Crystal record: Hf2WTi2N5 (Imm2)

Hf2WTi2N5 was built from Hf2ZrTi2N5 (Imm2; itself made from TiN by substitution) by replacing Zr by W.

PBE: plane-wave DFT (GPAW), gave the structure
MACE-MPA-0: machine-learned potential, relaxed for itself

Computing times, on virtual CPUs of a shared server
Method | k-points | One run
PBE (GPAW) | 9×9×9 | 10 min on 8 CPUs
r2SCAN (VASP) | 9×9×9 | not given
MACE-MPA-0 | n/a | under 1 s on 1 CPU
One run is the wall time to compute the 10-atom cell from scratch, at fixed geometry with those k-points, plus any analysis of its bands, orbitals and charges, which differs between methods.

A machine-learned potential finds that this structure, once disturbed, distorts and gains at least 15 meV per atom. The density of states is a broadened average over interpolated bands, and can be 20% or more from the value at the Fermi level itself.

Method | Formation energy (eV/atom) | Volume per atom (Å³) | Density of states at E_F (states/eV per atom)
PBE | −1.306 | 10.63 | 0.47
MACE-MPA-0 | −1.440 | 10.67 | n/a

It has no band gap in PBE, and the states at the Fermi level are mainly Ti d and W d.

At 0 K, MACE-MPA-0 finds it unstable, with imaginary vibration at the zone centre (down to 56i cm⁻¹).

The crystal is orthorhombic (Imm2). Its primitive cell in fractional coordinates:
a, b, c = 3.088, 4.419, 8.247 Å; α, β, γ = 105.54°, 100.79°, 90°
N 0.9965 0.4965 0.9931
N 0.6074 0.1074 0.2148
N 0.1968 0.6968 0.3936
N 0.7996 0.2996 0.5991
N 0.4008 0.9008 0.8016
Ti 0.2008 0.2008 0.4017
Ti 0.3968 0.3968 0.7936
W 0.5986 0.5986 0.1972
Hf 0.0037 0.0037 0.0074
Hf 0.799 0.799 0.598